Trigonal Sn2TiSiO6 from first principles

Sn2TiSiO6 was built from Sn2HfSiO6 (R3; itself made from SnHfO3 by substitution) by replacing Hf by Ti.

The geometry is from r2SCAN+rVV10 (our DFT code, 500 eV cutoff) under symmetry constraints. Single-point runs followed with the hybrid HSE06 (our DFT code) and SCAN+rVV10 (VASP). Values from rVV10 (our DFT code) follow a separate relaxation.

Computing times, on virtual CPUs of a shared AMD EPYC server
Method | k-points | One run
r2SCAN+rVV10 (our DFT code) | 7×7×7 | 1.9 min on 1 CPU
rVV10 (our DFT code) | 7×7×7 | 70 s on 1 CPU
LAK (VASP) | 7×7×7 | not given
SCAN+rVV10 (VASP) | 7×7×7 | not given
HSE06 (our DFT code) | 7×7×7 | 3.5 min on 6 CPUs
HSE06 (VASP) | 6×6×6 | not given
One run is the wall time to compute the 10-atom cell from scratch, at fixed geometry with those k-points, plus any analysis of its bands, orbitals and charges, which differs between methods. HSE06 (VASP) takes its exact exchange from every second k-point along each axis.

SCAN+rVV10 is the meta-GGA SCAN with nonlocal correlation for dispersion forces. SCAN+rVV10 typically makes a semiconductor's gap 0.8 eV too narrow.

Band gap (eV): r2SCAN+rVV10 gives 1.61, HSE06 gives 2.33, rVV10 gives 1.58, SCAN+rVV10 gives 1.66
Formation energy (eV/atom): r2SCAN+rVV10 gives −2.444, rVV10 gives −2.351
Volume per atom (Å³): r2SCAN+rVV10 gives 14.32, rVV10 gives 14.85
Bulk modulus (GPa): rVV10 gives 47
Harmonic-mean electron mass (m_e): HSE06 gives 1.170, SCAN+rVV10 gives 1.458
Harmonic-mean hole mass (m_e): r2SCAN+rVV10 gives 0.43, HSE06 gives 0.42, rVV10 gives 0.47, SCAN+rVV10 gives 0.43
Shear modulus (GPa): rVV10 gives 31

In r2SCAN+rVV10 the gap is nearly direct; the valence edge is mainly Sn s and O p; the conduction edge is mainly Ti d.

At 0 K, r2SCAN+rVV10 finds no imaginary vibration at the zone centre.

The crystal is trigonal, R3 (No. 146, hexagonal axes), with a = 4.899 Å, c = 20.667 Å. Its sites are O 9b (0.0245, 0.3760, 0.0489), 9b (0.2909, 0.3099, 0.2843); Si 3a (0, 0, 0.3330); Sn 3a (0, 0, 0.1052), 3a (0, 0, 0.8951); Ti 3a (0, 0, 0.6672). Ti has 6 O at 1.94 Å; Si has 6 O at 1.79 Å; Sn has 3 O at 2.13 Å.